Relaxed structures: Y2Ga3Al3

In Y2Ga3Al3, every Ga atom was replaced by Si or In. Each began in the structure of Y2Ga3Al3, and the atoms and the lattice relaxed within its symmetry.

Y2Ga3Al3 (Pmmm), relaxed in optB88-vdW (VASP):
{"group": "Pmmm", "cell": {"a": 4.273, "b": 4.317, "c": 8.437}, "sites": [["Al", "1g", 0, 0.5, 0.5], ["Al", "2t", 0.5, 0.5, 0.2538], ["Ga", "1b", 0.5, 0, 0], ["Ga", "1d", 0.5, 0, 0.5], ["Ga", "1e", 0, 0.5, 0], ["Y", "2q", 0, 0, 0.2474]]}

Y2Ga3Al3 (Pmmm), relaxed in MS-PBEl (VASP):
{"group": "Pmmm", "cell": {"a": 4.259, "b": 4.304, "c": 8.386}, "sites": [["Al", "1g", 0, 0.5, 0.5], ["Al", "2t", 0.5, 0.5, 0.2536], ["Ga", "1b", 0.5, 0, 0], ["Ga", "1d", 0.5, 0, 0.5], ["Ga", "1e", 0, 0.5, 0], ["Y", "2q", 0, 0, 0.2472]]}

Y2Ga3Al3 (Pmmm), relaxed in r2SCAN+SOC (our DFT code):
{"group": "Pmmm", "cell": {"a": 4.247, "b": 4.275, "c": 8.39}, "sites": [["Al", "1g", 0, 0.5, 0.5], ["Al", "2t", 0.5, 0.5, 0.2532], ["Ga", "1b", 0.5, 0, 0], ["Ga", "1d", 0.5, 0, 0.5], ["Ga", "1e", 0, 0.5, 0], ["Y", "2q", 0, 0, 0.2472]]}

Y2Ga3Al3 (Pmmm), relaxed in HSE12s (our DFT code):
{"group": "Pmmm", "cell": {"a": 4.257, "b": 4.271, "c": 8.432}, "sites": [["Al", "1g", 0, 0.5, 0.5], ["Al", "2t", 0.5, 0.5, 0.2539], ["Ga", "1b", 0.5, 0, 0], ["Ga", "1d", 0.5, 0, 0.5], ["Ga", "1e", 0, 0.5, 0], ["Y", "2q", 0, 0, 0.2481]]}

Y2Ga3Al3 (Pmmm), relaxed in HSE06 (our DFT code):
{"group": "Pmmm", "cell": {"a": 4.253, "b": 4.267, "c": 8.423}, "sites": [["Al", "1g", 0, 0.5, 0.5], ["Al", "2t", 0.5, 0.5, 0.2536], ["Ga", "1b", 0.5, 0, 0], ["Ga", "1d", 0.5, 0, 0.5], ["Ga", "1e", 0, 0.5, 0], ["Y", "2q", 0, 0, 0.248]]}

Y2Ga3Al3 (Pmmm), relaxed in LDA (CP2K):
{"group": "Pmmm", "cell": {"a": 4.174, "b": 4.197, "c": 8.248}, "sites": [["Al", "1g", 0, 0.5, 0.5], ["Al", "2t", 0.5, 0.5, 0.2524], ["Ga", "1b", 0.5, 0, 0], ["Ga", "1d", 0.5, 0, 0.5], ["Ga", "1e", 0, 0.5, 0], ["Y", "2q", 0, 0, 0.2472]]}

Y2Si3Al3 (Pmmm), unstable to distortion according to a learned potential, relaxed in PBEsol (our DFT code):
{"group": "Pmmm", "cell": {"a": 4.158, "b": 4.295, "c": 8.043}, "sites": [["Al", "1g", 0, 0.5, 0.5], ["Al", "2t", 0.5, 0.5, 0.2453], ["Si", "1b", 0.5, 0, 0], ["Si", "1d", 0.5, 0, 0.5], ["Si", "1e", 0, 0.5, 0], ["Y", "2q", 0, 0, 0.2425]]}

Y2Si3Al3 (Pmmm), unstable to distortion according to a learned potential, relaxed in optB88-vdW (VASP):
{"group": "Pmmm", "cell": {"a": 4.233, "b": 4.373, "c": 8.129}, "sites": [["Al", "1g", 0, 0.5, 0.5], ["Al", "2t", 0.5, 0.5, 0.2474], ["Si", "1b", 0.5, 0, 0], ["Si", "1d", 0.5, 0, 0.5], ["Si", "1e", 0, 0.5, 0], ["Y", "2q", 0, 0, 0.2425]]}

Y2Si3Al3 (Pmmm), unstable to distortion according to a learned potential, relaxed in r2SCAN+SOC (our DFT code):
{"group": "Pmmm", "cell": {"a": 4.192, "b": 4.336, "c": 8.103}, "sites": [["Al", "1g", 0, 0.5, 0.5], ["Al", "2t", 0.5, 0.5, 0.2464], ["Si", "1b", 0.5, 0, 0], ["Si", "1d", 0.5, 0, 0.5], ["Si", "1e", 0, 0.5, 0], ["Y", "2q", 0, 0, 0.2425]]}

Y2Si3Al3 (Pmmm), unstable to distortion according to a learned potential, relaxed in HSE12s (our DFT code):
{"group": "Pmmm", "cell": {"a": 4.188, "b": 4.33, "c": 8.095}, "sites": [["Al", "1g", 0, 0.5, 0.5], ["Al", "2t", 0.5, 0.5, 0.2442], ["Si", "1b", 0.5, 0, 0], ["Si", "1d", 0.5, 0, 0.5], ["Si", "1e", 0, 0.5, 0], ["Y", "2q", 0, 0, 0.2423]]}

Y2Si3Al3 (Pmmm), unstable to distortion according to a learned potential, relaxed in HSE06 (our DFT code):
{"group": "Pmmm", "cell": {"a": 4.187, "b": 4.333, "c": 8.092}, "sites": [["Al", "1g", 0, 0.5, 0.5], ["Al", "2t", 0.5, 0.5, 0.2442], ["Si", "1b", 0.5, 0, 0], ["Si", "1d", 0.5, 0, 0.5], ["Si", "1e", 0, 0.5, 0], ["Y", "2q", 0, 0, 0.2424]]}

Y2Si3Al3 (Pmmm), unstable to distortion according to a learned potential, relaxed in LDA (CP2K):
{"group": "Pmmm", "cell": {"a": 4.121, "b": 4.259, "c": 7.971}, "sites": [["Al", "1g", 0, 0.5, 0.5], ["Al", "2t", 0.5, 0.5, 0.2464], ["Si", "1b", 0.5, 0, 0], ["Si", "1d", 0.5, 0, 0.5], ["Si", "1e", 0, 0.5, 0], ["Y", "2q", 0, 0, 0.2426]]}

Y2In3Al3 (Pmmm), relaxed in PBEsol (our DFT code):
{"group": "Pmmm", "cell": {"a": 4.361, "b": 4.403, "c": 8.858}, "sites": [["Al", "1d", 0.5, 0, 0.5], ["Al", "2t", 0.5, 0.5, 0.2614], ["In", "1b", 0.5, 0, 0], ["In", "1e", 0, 0.5, 0], ["In", "1g", 0, 0.5, 0.5], ["Y", "2q", 0, 0, 0.2549]]}

Y2In3Al3 (Pmmm), relaxed in optB88-vdW (VASP):
{"group": "Pmmm", "cell": {"a": 4.434, "b": 4.472, "c": 8.985}, "sites": [["Al", "1d", 0.5, 0, 0.5], ["Al", "2t", 0.5, 0.5, 0.2625], ["In", "1b", 0.5, 0, 0], ["In", "1e", 0, 0.5, 0], ["In", "1g", 0, 0.5, 0.5], ["Y", "2q", 0, 0, 0.2553]]}

Y2In3Al3 (Pmmm), relaxed in MS-PBEl (VASP):
{"group": "Pmmm", "cell": {"a": 4.409, "b": 4.445, "c": 8.958}, "sites": [["Al", "1d", 0.5, 0, 0.5], ["Al", "2t", 0.5, 0.5, 0.2629], ["In", "1b", 0.5, 0, 0], ["In", "1e", 0, 0.5, 0], ["In", "1g", 0, 0.5, 0.5], ["Y", "2q", 0, 0, 0.2548]]}

Y2In3Al3 (Pmmm), relaxed in r2SCAN+SOC (our DFT code):
{"group": "Pmmm", "cell": {"a": 4.395, "b": 4.438, "c": 8.933}, "sites": [["Al", "1d", 0.5, 0, 0.5], ["Al", "2t", 0.5, 0.5, 0.2625], ["In", "1b", 0.5, 0, 0], ["In", "1e", 0, 0.5, 0], ["In", "1g", 0, 0.5, 0.5], ["Y", "2q", 0, 0, 0.255]]}

Y2In3Al3 (Pmmm), relaxed in HSE12s (our DFT code):
{"group": "Pmmm", "cell": {"a": 4.396, "b": 4.447, "c": 8.945}, "sites": [["Al", "1d", 0.5, 0, 0.5], ["Al", "2t", 0.5, 0.5, 0.262], ["In", "1b", 0.5, 0, 0], ["In", "1e", 0, 0.5, 0], ["In", "1g", 0, 0.5, 0.5], ["Y", "2q", 0, 0, 0.2555]]}

Y2In3Al3 (Pmmm), relaxed in HSE06 (our DFT code):
{"group": "Pmmm", "cell": {"a": 4.394, "b": 4.443, "c": 8.936}, "sites": [["Al", "1d", 0.5, 0, 0.5], ["Al", "2t", 0.5, 0.5, 0.262], ["In", "1b", 0.5, 0, 0], ["In", "1e", 0, 0.5, 0], ["In", "1g", 0, 0.5, 0.5], ["Y", "2q", 0, 0, 0.2554]]}

Y2In3Al3 (Pmmm), relaxed in LDA (CP2K):
{"group": "Pmmm", "cell": {"a": 4.315, "b": 4.357, "c": 8.761}, "sites": [["Al", "1d", 0.5, 0, 0.5], ["Al", "2t", 0.5, 0.5, 0.2614], ["In", "1b", 0.5, 0, 0], ["In", "1e", 0, 0.5, 0], ["In", "1g", 0, 0.5, 0.5], ["Y", "2q", 0, 0, 0.2549]]}

Y2Si3Al3 (Pmmm), held on the lattice of Y2Ga3Al3, relaxed in r2SCAN (our DFT code):
{"group": "Pmmm", "cell": {"a": 4.248, "b": 4.274, "c": 8.391}, "sites": [["Al", "1g", 0, 0.5, 0.5], ["Al", "2t", 0.5, 0.5, 0.2473], ["Si", "1b", 0.5, 0, 0], ["Si", "1d", 0.5, 0, 0.5], ["Si", "1e", 0, 0.5, 0], ["Y", "2q", 0, 0, 0.24]]}

Y2Si3Al3 (Pmmm), held on the lattice of Y2Ga3Al3, relaxed in PBEsol (our DFT code):
{"group": "Pmmm", "cell": {"a": 4.217, "b": 4.244, "c": 8.331}, "sites": [["Al", "1g", 0, 0.5, 0.5], ["Al", "2t", 0.5, 0.5, 0.2454], ["Si", "1b", 0.5, 0, 0], ["Si", "1d", 0.5, 0, 0.5], ["Si", "1e", 0, 0.5, 0], ["Y", "2q", 0, 0, 0.24]]}

Y2Si3Al3 (Pmmm), held on the lattice of Y2Ga3Al3, relaxed in optB88-vdW (VASP):
{"group": "Pmmm", "cell": {"a": 4.273, "b": 4.317, "c": 8.437}, "sites": [["Al", "1g", 0, 0.5, 0.5], ["Al", "2t", 0.5, 0.5, 0.248], ["Si", "1b", 0.5, 0, 0], ["Si", "1d", 0.5, 0, 0.5], ["Si", "1e", 0, 0.5, 0], ["Y", "2q", 0, 0, 0.24]]}

Y2Si3Al3 (Pmmm), held on the lattice of Y2Ga3Al3, relaxed in r2SCAN+SOC (our DFT code):
{"group": "Pmmm", "cell": {"a": 4.247, "b": 4.275, "c": 8.39}, "sites": [["Al", "1g", 0, 0.5, 0.5], ["Al", "2t", 0.5, 0.5, 0.247], ["Si", "1b", 0.5, 0, 0], ["Si", "1d", 0.5, 0, 0.5], ["Si", "1e", 0, 0.5, 0], ["Y", "2q", 0, 0, 0.24]]}

Y2Si3Al3 (Pmmm), held on the lattice of Y2Ga3Al3, relaxed in HSE12s (our DFT code):
{"group": "Pmmm", "cell": {"a": 4.258, "b": 4.271, "c": 8.433}, "sites": [["Al", "1g", 0, 0.5, 0.5], ["Al", "2t", 0.5, 0.5, 0.2483], ["Si", "1b", 0.5, 0, 0], ["Si", "1d", 0.5, 0, 0.5], ["Si", "1e", 0, 0.5, 0], ["Y", "2q", 0, 0, 0.2385]]}

Y2Si3Al3 (Pmmm), held on the lattice of Y2Ga3Al3, relaxed in HSE06 (our DFT code):
{"group": "Pmmm", "cell": {"a": 4.253, "b": 4.268, "c": 8.423}, "sites": [["Al", "1g", 0, 0.5, 0.5], ["Al", "2t", 0.5, 0.5, 0.2481], ["Si", "1b", 0.5, 0, 0], ["Si", "1d", 0.5, 0, 0.5], ["Si", "1e", 0, 0.5, 0], ["Y", "2q", 0, 0, 0.2386]]}

Y2Si3Al3 (Pmmm), held on the lattice of Y2Ga3Al3, relaxed in LDA (CP2K):
{"group": "Pmmm", "cell": {"a": 4.174, "b": 4.197, "c": 8.248}, "sites": [["Al", "1g", 0, 0.5, 0.5], ["Al", "2t", 0.5, 0.5, 0.2469], ["Si", "1b", 0.5, 0, 0], ["Si", "1d", 0.5, 0, 0.5], ["Si", "1e", 0, 0.5, 0], ["Y", "2q", 0, 0, 0.2402]]}
